Crystal record: Li6V2O7 (C2/m)

The starting structure is that of Li6Ti2O7 (C2), with Ti replaced by V.

Method
VASP relaxed the atoms and the lattice in PBE+U, with PBE PAW potentials (Li_sv, O, V_pv), a 520 eV cutoff, Gaussian smearing of 0.05 eV, U = 3.25 eV on V d and 5×5×5 k-points along the computed cell's own vectors. r2SCAN was run once at that geometry, with no U, from the same starting spins. The spins are collinear and spin–orbit coupling is left out, so no moment has an orbital part. An atom's moment is the part within a sphere round it, so the atoms' moments needn't add up to the cell's. In a test, such moments on V to Ni lay typically 0.2 to 0.4 μB from measured ordered moments. In a test, a search of spin orders like the one below ended with antiparallel spins for three in four known antiferromagnets, and with parallel ones for seven in eight ferromagnets.

Computing times, on virtual CPUs of a shared server
Method | k-points | Work | Runs | Total CPU time
PBE+U (VASP) | 5×5×5 | 1 cell of 15 atoms, relaxed | 5 | 38 min
r2SCAN (VASP) | 5×5×5 | 1 cell of 15 atoms, fixed geometry | 1 | 25 min
A total includes any relaxation, mostly from another method's geometry, and further runs for band edges, spin states, other properties or references, whose cells and meshes can differ.

The PBE+U formation energy is against the pure elements, each relaxed by the same method but with no U on V. It includes the fitted corrections of Wang et al. (2021) that the Materials Project uses: −0.687 eV for each O and −1.700 eV for each V. In a test on known compounds, such values lay typically 0.05 eV per atom from measured enthalpies, and over 0.18 in one case of ten. It doesn't show whether the crystal is stable against other compounds.

Results
Property | Method and value
Net spin moment of the 15-atom cell | PBE+U gives 0.00 μB, r2SCAN gives 0.00 μB
Formation energy | PBE+U gives −2.411 eV/atom
Volume | PBE+U gives 9.08 Å³ per atom

In PBE+U the state given has antiparallel spins that cancel, and a gap at the computed k-points. Its spins started with sizes of 3 μB on V. The crystal was first relaxed from a start with parallel spins, and one other pattern of signs was then tried at that geometry. That lay 23 meV per atom of V below the first state, so it was relaxed in its turn and is the one given. The first had parallel spins, with a net moment of 2.00 μB for this cell. An order that wasn't tried may lie lower. The relaxation kept the symmetry of the atoms and their starting spins. Any distortions of under 0.02 Å were then averaged out. The crystal started in the space group C2 and ended in C2/m. That change may belong to this one state at 0 K, and need not be seen in a sample.

Structure
The crystal is monoclinic (C2/m). Its 15-atom cell in fractional coordinates:
a, b, c = 5.707, 5.707, 5.032 Å; α, β, γ = 106.46°, 106.46°, 61.64°
Li 0.9193 0.3518 0.2691
Li 0.3712 0.8999 0.2691
Li 0.6394 0.62 0.6976
Li 0.38 0.3606 0.3024
Li 0.1001 0.6288 0.7309
Li 0.6482 0.0807 0.7309
O 0.0097 0.9903 0
O 0.7788 0.2212 0.5
O 0.7578 0.7384 0.4515
O 0.5097 0.9903 0
O 0.0097 0.4903 0
O 0.2616 0.2422 0.5485
O 0.2406 0.7594 0.5
V 0.1424 0.123 0.7579
V 0.877 0.8576 0.2421

Spin moments in μB, in the same order of atoms:
PBE+U: 0.00 0.00 0.00 0.00 0.00 0.00 0.00 0.00 0.04 0.00 0.00 −0.04 0.00 0.98 −0.98
r2SCAN: 0.00 0.00 0.00 0.00 0.00 0.00 0.00 0.00 0.05 0.00 0.00 −0.05 0.00 0.94 −0.94